Relaxed structures: Sc8AgGa2

Films of Sc8AgGa2 with (110) faces were cut to different thicknesses. Each has the bulk's composition, and bare surfaces. Indices refer to the conventional cell of the ordered crystal (C2/m). The in-plane lattice was held at the bulk's, and all atoms relaxed.

Sc8AgGa2 (C2/m), relaxed in r2SCAN:
{"group": "C2/m", "cell": {"a": 17.135, "b": 4.627, "c": 6.294, "beta": 103.57}, "sites": [["Ag", "2a", 0, 0, 0], ["Ga", "4i", 0.1859, 0.5, 0.7423], ["Sc", "4i", 0.0232, 0.5, 0.7652], ["Sc", "4i", 0.0923, 0, 0.4718], ["Sc", "4i", 0.1612, 0, 0.976], ["Sc", "4i", 0.206, 0.5, 0.3127]]}

The (110) surface of Sc8AgGa2 (C2/m), 4.4 Å film, relaxed in PBEsol:
11
Lattice="6.3503 -0.0009 0 -1.978 8.3093 0 0 0 17.2216" pbc="T T F"
Sc 5.169 3.413 7.304
Sc 4.063 6.901 7.322
Sc 2.659 0.395 7.517
Sc 2.155 3.89 7.597
Ga 0.313 5.927 7.815
Ag 0 1.279 8.611
Ga 4.059 4.94 9.407
Sc 2.217 6.977 9.625
Sc 3.691 2.163 9.705
Sc 0.309 3.966 9.9
Sc -0.797 7.454 9.918

The (110) surface of Sc8AgGa2 (C2/m), 4.4 Å film, relaxed in r2SCAN:
11
Lattice="6.2918 -0.0171 0 -1.9809 8.6519 0 0 0 17.2216" pbc="T T F"
Sc 3.963 6.894 7.304
Sc 5.097 3.59 7.387
Sc 2.691 0.411 7.482
Sc 2.116 3.981 7.527
Ga 0.463 6.242 7.717
Ag -0.003 1.331 8.611
Ga 3.841 5.055 9.505
Sc 3.594 2.235 9.74
Sc 2.188 7.317 9.695
Sc -0.793 7.707 9.834
Sc 0.341 4.404 9.917

The (110) surface of Sc8AgGa2 (C2/m), 8.9 Å film, relaxed in PBEsol:
22
Lattice="6.3503 -0.0009 0 -1.978 8.3093 0 0 0 21.6522" pbc="T T F"
Sc -0.38 8.194 6.623
Ga 0.564 5.769 7.409
Sc 3.269 5.876 7.504
Sc 5.38 3.563 7.9
Sc 2.329 2.895 8.182
Ag 0.065 1.045 8.604
Sc 3.748 0.049 8.817
Sc -0.947 6.937 9.365
Ga 3.809 4.75 9.999
Sc 1.091 4.85 10.192
Sc 4.734 2.285 10.762
Sc 1.616 1.553 10.89
Sc 3.281 7.297 11.461
Ga 0.563 7.397 11.653
Sc -1.032 5.211 12.288
Sc 2.602 3.788 12.835
Ag -0.066 2.793 13.048
Sc 4.021 0.942 13.47
Sc 0.97 0.274 13.752
Sc 1.103 6.27 14.149
Ga 3.807 6.377 14.243
Sc 4.752 3.952 15.029

The (110) surface of Sc8AgGa2 (C2/m), 8.9 Å film, relaxed in r2SCAN:
22
Lattice="6.2918 -0.0171 0 -1.9809 8.6519 0 0 0 21.6522" pbc="T T F"
Sc -0.653 8.591 6.566
Ga 0.415 6.241 7.356
Sc 3.156 5.956 7.463
Sc -0.835 3.848 7.859
Sc 2.429 2.923 8.183
Ag 0.021 1.25 8.577
Sc 1.695 8.622 8.768
Sc -1.124 7.344 9.344
Ga 3.872 4.881 10.021
Sc 1.134 5.19 10.075
Sc 4.695 2.322 10.735
Sc 1.587 1.655 10.917
Sc 3.166 7.439 11.577
Ga 0.429 7.748 11.631
Sc -0.867 5.302 12.308
Sc 2.606 4.007 12.884
Ag -0.031 2.744 13.075
Sc 3.853 1.054 13.469
Sc 0.825 0.146 13.793
Sc 1.144 6.672 14.19
Ga 3.886 6.388 14.296
Sc 4.954 4.038 15.087

The (110) surface of Sc8AgGa2 (C2/m), 13.3 Å film, relaxed in PBEsol:
33
Lattice="6.3503 -0.0009 0 -1.978 8.3093 0 0 0 26.0828" pbc="T T F"
Sc 0.469 8.177 6.502
Ag 5.857 0.455 7.157
Sc 3.371 5.74 7.343
Ga 0.571 5.651 7.439
Sc 5.573 3.245 8.011
Sc 2.517 2.686 8.302
Sc -1.014 7.347 9.135
Sc 1.977 8.114 9.075
Ga 3.941 4.863 9.937
Sc 1.027 4.868 10.028
Sc 4.619 2.285 10.777
Sc 1.46 1.566 10.885
Ga 0.54 7.321 11.614
Sc 3.339 7.124 11.684
Sc -0.905 5.064 12.365
Sc 2.588 3.996 12.619
Ag 0 2.559 13.041
Sc 3.762 1.12 13.464
Sc 0.904 0.053 13.718
Sc 1.032 6.302 14.399
Ga 3.832 6.105 14.468
Sc 4.89 3.55 15.198
Sc 1.731 2.831 15.306
Sc 5.323 0.248 16.055
Ga 2.408 0.254 16.146
Sc -0.964 6.08 16.948
Sc 2.394 5.312 17.008
Sc 3.833 2.43 17.78
Sc 0.776 1.872 18.072
Ga 3.801 7.774 18.644
Sc 1.001 7.686 18.74
Ag 0.492 4.661 18.926
Sc 3.903 5.249 19.581
